Hf2TiTe6 (P-31m)

This crystal was modelled from TiTe2 (P-3m1) by replacing 66.7% of the Ti by Hf in an ordered pattern.

Method
Structure relaxed by r2SCAN+D3(BJ) in the program VASP. Also run on that structure: the hybrid HSE06+D3(BJ) (VASP) and LDA (GPAW). Relaxed separately: rev-vdW-DF2 (VASP).

Computing times, on virtual CPUs of a shared AMD EPYC server
Method | k-points | One run
r2SCAN+D3(BJ) (VASP) | 6×6×5 | not given
r2SCAN+D3(BJ) (GPAW) | 6×6×5 | 6.7 min on 8 CPUs
rev-vdW-DF2 (VASP) | 6×6×5 | not given
LDA (GPAW) | 6×6×5 | 3.9 min on 2 CPUs
r2SCAN+rVV10 (VASP) | 6×6×5 | not given
r2SCAN-L (VASP) | 6×6×5 | not given
HSE06+D3(BJ) (VASP) | 6×6×6 | not given
One run is the wall time to compute the 9-atom cell from scratch, at fixed geometry with those k-points, plus any analysis of its bands, orbitals and charges, which differs between methods. HSE06+D3(BJ) (VASP) takes its exact exchange from every second k-point along each axis.

HSE06+D3(BJ) tends to make a metal's bands too wide and its moments too large, so a GGA is often nearer to measurement. The density of states is a broadened average over interpolated bands, and can be 20% or more from the value at the Fermi level itself.

Structure
The crystal is trigonal (P-31m). Its primitive cell in JSON:
{"lattice_angstrom": [[5.8614, 3.3841, 0.0], [5.8614, -3.3841, 0.0], [0.0, 0.0, -6.6811]], "species": ["Hf", "Hf", "Ti", "Te", "Te", "Te", "Te", "Te", "Te"], "fractional": [[0.0, 0.0, 0.0], [0.6667, 0.6667, 0.0], [0.3333, 0.3333, 0.0], [0.3333, 0.659, 0.7416], [0.659, 0.0076, 0.7416], [0.0076, 0.3333, 0.7416], [0.3333, 0.0076, 0.2584], [0.659, 0.3333, 0.2584], [0.0076, 0.659, 0.2584]]}

Stability
Its r2SCAN+D3(BJ) energy of mixing from TiTe2 and HfTe2 in the P-3m1 structure is +10 meV/atom.

Properties
Property | Method and value
Formation energy (eV/atom) | r2SCAN+D3(BJ) gives −0.925, rev-vdW-DF2 gives −0.777
Volume per atom (Å³) | r2SCAN+D3(BJ) gives 29.45, rev-vdW-DF2 gives 28.75
Density of states within 0.4 eV of E_F (states/eV per atom) | r2SCAN+D3(BJ) gives 0.38, HSE06+D3(BJ) gives 0.23, rev-vdW-DF2 gives 0.46, LDA gives 0.46

It has no band gap in r2SCAN+D3(BJ), and the states at the Fermi level are mainly Ti d, Hf d and Te p. It has none in HSE06+D3(BJ) either.